IrNiGeSi (P4mm)

This crystal was modelled from PtNiGeSi (Pmm2; itself made from NiSi by substitution) by replacing Pt by Ir.

Structure relaxed by PBEsol in the program VASP. Also run on that structure: rSCAN (GPAW). Relaxed separately: the machine-learned potential SevenNet-0.

Computing times, on virtual CPUs of a shared server
Method | k-points | One run
PBEsol (VASP) | 12×12×8 | not given
rSCAN (GPAW) | 12×12×8 | 3.1 min on 2 CPUs
SevenNet-0 | n/a | under 1 s on 1 CPU
One run is the wall time to compute the 4-atom cell from scratch, at fixed geometry with those k-points, plus any analysis of its bands, orbitals and charges, which differs between methods.

A machine-learned potential finds that this structure, once disturbed, distorts and gains at least 14 meV per atom. The density of states is a broadened average over interpolated bands, and can be 20% or more from the value at the Fermi level itself. The properties listed below are for a state with no moment on Ni. The Fermi velocity is from interpolated bands, which at times puts it 10 to 20% too low.

data_IrNiGeSi
_symmetry_space_group_name_H-M 'P4mm'
_symmetry_Int_Tables_number 99
_cell_length_a 3.258
_cell_length_b 3.258
_cell_length_c 4.984
_cell_angle_alpha 90
_cell_angle_beta 90
_cell_angle_gamma 90
loop_
_atom_site_label
_atom_site_fract_x
_atom_site_fract_y
_atom_site_fract_z
Si1 0 0 0.1562
Ni1 0 0 0.6762
Ge1 0.5 0.5 0.8336
Ir1 0.5 0.5 0.334

Property | Method and value
Formation energy (eV/atom) | PBEsol gives −0.394, SevenNet-0 gives −0.407
Volume per atom (Å³) | PBEsol gives 13.22, SevenNet-0 gives 13.76
Density of states at E_F (states/eV per atom) | PBEsol gives 0.39, rSCAN gives 0.36
Highest phonon at Γ (cm⁻¹) | PBEsol gives 328, SevenNet-0 gives 264
Mean Fermi velocity (10⁵ m/s) | PBEsol gives 4.8, rSCAN gives 5.2

It has no band gap in PBEsol.

At 0 K, PBEsol finds no imaginary vibration at the zone centre, though SevenNet-0 finds it unstable against strain.